Monoclinic YTl2GaSe4 from first principles

This crystal was derived from ScTl2GaSe4 (P2/m; itself made from ScAgSe2 by substitution) by replacing Sc by Y.

Method
We optimised the atoms and lattice with plane-wave PBEsol in VASP, keeping the symmetry. For comparison we relaxed it with the machine-learned potential PET-OMat-S.

Computing times, on virtual CPUs of a shared server
Method | k-points | One run
PBEsol (VASP) | 5×10×6 | 3.4 min on 4 CPUs
PET-OMat-S | n/a | under 1 s on 1 CPU
One run is the wall time to compute the 8-atom cell from scratch, at fixed geometry with those k-points, plus any analysis of its bands, orbitals and charges, which differs between methods.

A machine-learned potential finds that this structure, once disturbed, distorts and gains at least 33 meV per atom.

Structure
The crystal is monoclinic (P2/m). Its primitive cell in fractional coordinates:
a, b, c = 7.556, 3.952, 6.973 Å; α, β, γ = 90°, 90°, 90°
Y 0 0 0
Ga 0 0.5 0.5
Se 0.2044 0.5 0.1826
Se 0.8058 0 0.3528
Se 0.1942 0 0.6472
Se 0.7956 0.5 0.8174
Tl 0.5 0 0
Tl 0.5 0.5 0.5

Ga has 6 Se at 2.67 to 2.70 Å.

Properties
Formation energy (eV/atom): PBEsol gives −0.832, PET-OMat-S gives −0.858
Volume per atom (Å³): PBEsol gives 26.03, PET-OMat-S gives 27.94
Bulk modulus (GPa): PET-OMat-S gives 38

It has no band gap in PBEsol.

Stability
At 0 K, PET-OMat-S finds it unstable, with imaginary vibration at the zone centre (down to 49i cm⁻¹).